MoCoNiSi3 (R3m)

The starting structure is that of CoSi2 (Fm-3m), with 1/4 of the Si replaced by Mo and 1/2 of the Co replaced by Ni in one ordered arrangement.

The geometry is from PBEsol (VASP, 450 eV cutoff) under symmetry constraints. Values from the machine-learned potential PET-OMat-S follow a separate relaxation.

Computing times, on virtual CPUs of a shared server
Method | k-points | One run
PBEsol (VASP) | 11×11×11 | 3.2 min on 1 CPU
PET-OMat-S | n/a | under 1 s on 1 CPU
One run is the wall time to compute the 6-atom cell from scratch, at fixed geometry with those k-points, plus any analysis of its bands, orbitals and charges, which differs between methods.

The density of states is a broadened average over interpolated bands, and can be 20% or more from the value at the Fermi level itself. The properties listed below are for a state with no moment on Co or Ni.

Property | PBEsol | PET-OMat-S
Formation energy (eV/atom) | −0.350 | −0.252
Volume per atom (Å³) | 13.35 | 13.70
Bulk modulus (GPa) | n/a | 170
Density of states at E_F (states/eV per atom) | 0.62 | n/a

It has no band gap in PBEsol, and the states at the Fermi level are mainly Mo d, Co d and Ni d.

At 0 K, PET-OMat-S finds no imaginary vibration in a supercell of 48 atoms.

The crystal is trigonal (R3m). Its primitive cell in fractional coordinates:
a, b, c = 3.769, 3.769, 6.862 Å; α, β, γ = 105.94°, 105.94°, 60°
Si 0.1246 0.1246 0.3739
Si 0.3779 0.3779 0.1336
Si 0.8747 0.8747 0.6242
Co 0.4965 0.4965 0.4895
Ni 0.0045 0.0045 0.0134
Mo 0.6218 0.6218 0.8653